Monoclinic Mg4InGaSb2N8 from first principles

Mg4InGaSb2N8 was modelled from Mg2InSbN4 (Pmn21) by replacing 50% of the In by Ga in an ordered pattern.

How was it computed?
We optimised the atoms and lattice with plane-wave r2SCAN in our DFT code, keeping the symmetry. We then ran the hybrid HSE06 (VASP) on the result.

Computing times, on virtual CPUs of a shared AMD EPYC server
Method | k-points | One run
r2SCAN (our DFT code) | 4×5×5 | 2.1 min on 1 CPU
r2SCAN+D3(BJ) (our DFT code) | 4×5×5 | 55 s on 1 CPU
HSE06 (VASP) | 2×3×3 | not given
DD-RSH-CAM (VASP) | 2×3×3 | not given
One run is the wall time to compute the 16-atom cell from scratch, at fixed geometry with those k-points, plus any analysis of its bands, orbitals and charges, which differs between methods. One run of DD-RSH-CAM (VASP) leaves out the run for its permittivity.

Spin-orbit coupling is left out of the properties listed below, though the crystal holds Sb.

Where are the atoms?
data_Mg4InGaSb2N8
_symmetry_space_group_name_H-M 'Pm'
_symmetry_Int_Tables_number 6
_cell_length_a 5.408
_cell_length_b 6.697
_cell_length_c 5.911
_cell_angle_alpha 90
_cell_angle_beta 90.05
_cell_angle_gamma 90
loop_
_atom_site_label
_atom_site_fract_x
_atom_site_fract_y
_atom_site_fract_z
N1 0.1354 0 0.3483
N2 0.5977 0.5 0.6557
N3 0.6278 0 0.6495
N4 0.1271 0.5 0.3206
N5 0.1141 0.234 0.8349
N6 0.6111 0.2468 0.1774
Mg1 0.002 0.2433 0.1676
Mg2 0.5 0.2448 0.8347
Ga1 0.498 0 0.3395
In1 0.9982 0.5 0.6653
Sb1 0.9973 0 0.6599
Sb2 0.4946 0.5 0.332

What does the calculation predict?
Property | Method and value
Band gap (eV) | r2SCAN gives 1.67, HSE06 gives 2.43
Formation energy (eV/atom) | r2SCAN gives −0.494
Volume per atom (Å³) | r2SCAN gives 13.38
Mean static permittivity | r2SCAN gives 9.4

In r2SCAN the gap is direct; the valence edge is mainly N p. In VASP, PBEsol gives a formation energy of −0.448 eV/atom (while in our DFT code it gives −0.405 eV/atom).

What is known of its stability?
At 0 K, r2SCAN finds no imaginary vibration at the zone centre. Its r2SCAN energy of mixing from Mg2InSbN4 and Mg2GaSbN4 in the Pmn21 structure is +8 meV/atom.